Computed properties of Ca2BiNbO6 (Amm2)

Ca2BiNbO6 was modelled from Pb2BiNbO6 (Amm2; itself made from PbZrO3 by substitution) by replacing Pb by Ca.

Method
Our DFT code relaxed the cell in r2SCAN, with our DFT code's soft PAW datasets, plane waves to 500 eV, Gaussian smearing of 0.02 eV. That geometry also served for the hybrid HSE06@PBE (GPAW). A copy was also relaxed with PBE (our DFT code).

Computing times, on virtual CPUs of a shared Intel Xeon (Granite Rapids) server
Method | k-points | One run
r2SCAN (our DFT code) | 3×6×6 | 52 s on 1 CPU
r2SCAN (GPAW) | 3×6×6 | not given
PBE (our DFT code) | 3×6×6 | 29 s on 1 CPU
r2SCAN+rVV10 (our DFT code) | 3×6×6 | 63 s on 1 CPU
HSE06@PBE (GPAW) | 2×3×3 | not given
One run is the wall time to compute the 10-atom cell from scratch, at fixed geometry with those k-points, plus any analysis of its bands, orbitals and charges, which differs between methods.

An atom moved by 0.8 Å as the cell relaxed, so its bonds may not be those that it was built with. The cell's proportions changed by 49% as it relaxed. Spin-orbit coupling is left out of the properties listed below, though the crystal holds Bi.

Structure
The crystal is orthorhombic (Amm2). Its primitive cell in POSCAR format:
Ca2BiNbO6
1.0
0 -7.4209 0
-4.752 0 2.9789
-4.752 0 -2.9789
O Nb Ca Bi
6 1 2 1
Direct
0 0.1046 0.6205
0 0.6205 0.1046
0.7987 0.5843 0.5843
0.5 0.0922 0.6167
0.5 0.6167 0.0922
0.2013 0.5843 0.5843
0 0.4692 0.4692
0.7451 0.8238 0.8238
0.2549 0.8238 0.8238
0.5 0.4946 0.4946

Properties
Property | Method and value
Band gap (eV) | r2SCAN gives 3.49, HSE06@PBE gives 4.34, PBE gives 3.18
Formation energy (eV/atom) | r2SCAN gives −2.571, PBE gives −2.423
Volume per atom (Å³) | r2SCAN gives 21.01, PBE gives 21.77
Bulk modulus (GPa) | PBE gives 46

In r2SCAN the gap is indirect; the valence edge is mainly O p.

Stability
At 0 K, PBE finds no imaginary vibration at the zone centre, though the machine-learned potential SevenNet-0 finds a vibration that is very soft or unstable.